Magnetic moments of ScNi2In2 (P4/nmm)

The starting structure is that of NdNi2Sn2 (P4/nmm), with Nd replaced by Sc, and Sn replaced by In.

Method
VASP relaxed the atoms and the lattice in PBE, with PBE PAW potentials (Sc_sv, Ni_pv, In_d), a 520 eV cutoff, Gaussian smearing of 0.1 eV and 6×6×3 k-points along the computed cell's own vectors. The spins are collinear and spin–orbit coupling is left out, so no moment has an orbital part. An atom's moment is the part within a sphere round it, so the atoms' moments needn't add up to the cell's.

Computing times, on virtual CPUs of a shared Intel Xeon server
Method | k-points | Work | Runs | Total CPU time
PBE (VASP) | 6×6×3 | 1 cell of 10 atoms, relaxed | 11 | 5.8 h
A total includes any relaxation, mostly from another method's geometry, and further runs for band edges, spin states, other properties or references, whose cells and meshes can differ.

A machine-learned potential finds that the relaxed structure, once disturbed, distorts and gains about 201 meV per atom or more. The PBE formation energy is against the pure elements, each relaxed by the same method, and has no fitted corrections. In a test on known compounds, such values lay typically 0.05 eV per atom from measured enthalpies, and over 0.18 in one case of ten. It doesn't show whether the crystal is stable against other compounds.

Structure
The crystal is tetragonal, P4/nmm (No. 129, origin choice 1), with a = 4.470 Å, c = 9.508 Å. These and the sites are of the conventional cell, and the computed one has 10 atoms.

Element | Site | Position | Spin moment in PBE (μB)
Sc | 2c | 1/2, 0, 0.2195 | 0.00
Ni | 2c | 0, 1/2, 0.3773 | 0.00
Ni | 2a | 0, 0, 0 | 0.00
In | 2c | 0, 1/2, 0.1246 | 0.00
In | 2b | 0, 0, 1/2 | 0.00

Results
Net spin moment of the 10-atom cell: PBE gives 0.00 μB
Formation energy: PBE gives −0.120 eV/atom
Volume: PBE gives 19.00 Å³ per atom

In PBE the state given has no atom with a moment of 0.1 μB or more, and no gap or one of under 0.1 eV. Its spins started with sizes of 1.5 μB on Ni. The crystal was first relaxed from a start with parallel spins, and two other patterns of signs were then tried at that geometry. Both ended with much the same moments as the first. An order that wasn't tried may lie lower. The relaxation kept the symmetry of the atoms and their starting spins. Any distortions of under 0.02 Å were then averaged out.